Relaxed structures: TaMoCo4

In TaMoCo4, every Ta atom was replaced by Al, Ti or Nb. Each began in the structure of TaMoCo4, and the atoms and the lattice relaxed within its symmetry.

TiMoCo4 (F-43m), spin-polarized, unstable to distortion according to a learned potential, relaxed in PBEsol (GPAW):
{"group": "F-43m", "cell": {"a": 6.55}, "sites": [["Co", "16e", 0.1254, 0.1254, 0.3746], ["Mo", "4d", 0.25, 0.25, 0.75], ["Ti", "4a", 0, 0, 0]]}
